Relaxed structures: Ga2PAs

Biaxial strain was applied to Ga2PAs in the (010) plane. Positive strain is tensile. Indices refer to the conventional cell of the ordered crystal (Cm). On the hexagonal axes of the simpler crystal in which P and As aren't told apart, (010) is of the type {11-20}. The atoms and the rest of the lattice relaxed, so that the only stress is the imposed one.

Ga2PAs (Cm), relaxed in PBEsol (VASP):
{"group": "Cm", "cell": {"a": 13.183, "b": 3.915, "c": 11.13, "beta": 115.81}, "sites": [["As", "2a", 0.0779, 0, 0.9809], ["As", "2a", 0.0875, 0.5, 0.3503], ["As", "2a", 0.2564, 0, 0.6882], ["Ga", "2a", 0.0796, 0.5, 0.8484], ["Ga", "2a", 0.0826, 0, 0.4793], ["Ga", "2a", 0.2524, 0, 0.1938], ["Ga", "2a", 0.2531, 0.5, 0.8183], ["Ga", "2a", 0.414, 0, 0.1399], ["Ga", "2a", 0.4148, 0.5, 0.5212], ["P", "2a", 0.2496, 0.5, 0.3151], ["P", "2a", 0.4139, 0, 0.6437], ["P", "2a", 0.4181, 0.5, 0.0208]]}

Ga2PAs (Cm), +1.2% biaxial strain in the (010) plane, relaxed in PBEsol (VASP):
{"group": "Cm", "cell": {"a": 13.342, "b": 3.892, "c": 11.264, "beta": 115.81}, "sites": [["As", "2a", 0.2437, 0.5, 0.3128], ["As", "2a", 0.4124, 0, 0.6506], ["As", "2a", 0.4221, 0.5, 0.0182], ["Ga", "2a", 0.0852, 0, 0.4788], ["Ga", "2a", 0.0859, 0.5, 0.8599], ["Ga", "2a", 0.2468, 0, 0.1816], ["Ga", "2a", 0.2475, 0.5, 0.8064], ["Ga", "2a", 0.4175, 0.5, 0.5206], ["Ga", "2a", 0.4204, 0, 0.1517], ["P", "2a", 0.082, 0, 0.9803], ["P", "2a", 0.0861, 0.5, 0.3552], ["P", "2a", 0.2504, 0, 0.6839]]}

Ga2PAs (Cm), +2.4% biaxial strain in the (010) plane, relaxed in PBEsol (VASP):
{"group": "Cm", "cell": {"a": 13.5, "b": 3.873, "c": 11.398, "beta": 115.81}, "sites": [["As", "2a", 0.0778, 0, 0.9827], ["As", "2a", 0.0876, 0.5, 0.3485], ["As", "2a", 0.2563, 0, 0.6863], ["Ga", "2a", 0.0796, 0.5, 0.8483], ["Ga", "2a", 0.0826, 0, 0.4795], ["Ga", "2a", 0.2526, 0, 0.1937], ["Ga", "2a", 0.2531, 0.5, 0.8183], ["Ga", "2a", 0.4141, 0, 0.1401], ["Ga", "2a", 0.4149, 0.5, 0.5212], ["P", "2a", 0.2496, 0.5, 0.317], ["P", "2a", 0.4139, 0, 0.6457], ["P", "2a", 0.4179, 0.5, 0.0187]]}

Ga2PAs (Cm), +3.6% biaxial strain in the (010) plane, relaxed in PBEsol (VASP):
{"group": "Cm", "cell": {"a": 13.658, "b": 3.856, "c": 11.531, "beta": 115.81}, "sites": [["As", "2a", 0.2437, 0.5, 0.3146], ["As", "2a", 0.4124, 0, 0.6523], ["As", "2a", 0.4223, 0.5, 0.0166], ["Ga", "2a", 0.085, 0, 0.4785], ["Ga", "2a", 0.086, 0.5, 0.8601], ["Ga", "2a", 0.2469, 0, 0.1819], ["Ga", "2a", 0.2473, 0.5, 0.806], ["Ga", "2a", 0.4174, 0.5, 0.5207], ["Ga", "2a", 0.4204, 0, 0.1515], ["P", "2a", 0.0823, 0, 0.9823], ["P", "2a", 0.086, 0.5, 0.3534], ["P", "2a", 0.2504, 0, 0.6821]]}

Ga2PAs (Cm), +3.6% biaxial strain in the (010) plane, other dimensions held, relaxed in PBEsol (VASP):
{"group": "Cm", "cell": {"a": 13.658, "b": 3.915, "c": 11.531, "beta": 115.81}, "sites": [["As", "2a", 0.2435, 0.5, 0.3139], ["As", "2a", 0.4122, 0, 0.6516], ["As", "2a", 0.4225, 0.5, 0.0173], ["Ga", "2a", 0.0851, 0, 0.4784], ["Ga", "2a", 0.0858, 0.5, 0.8603], ["Ga", "2a", 0.2468, 0, 0.1821], ["Ga", "2a", 0.2474, 0.5, 0.8058], ["Ga", "2a", 0.4172, 0.5, 0.521], ["Ga", "2a", 0.4206, 0, 0.1513], ["P", "2a", 0.0822, 0, 0.9816], ["P", "2a", 0.0861, 0.5, 0.354], ["P", "2a", 0.2505, 0, 0.6827]]}
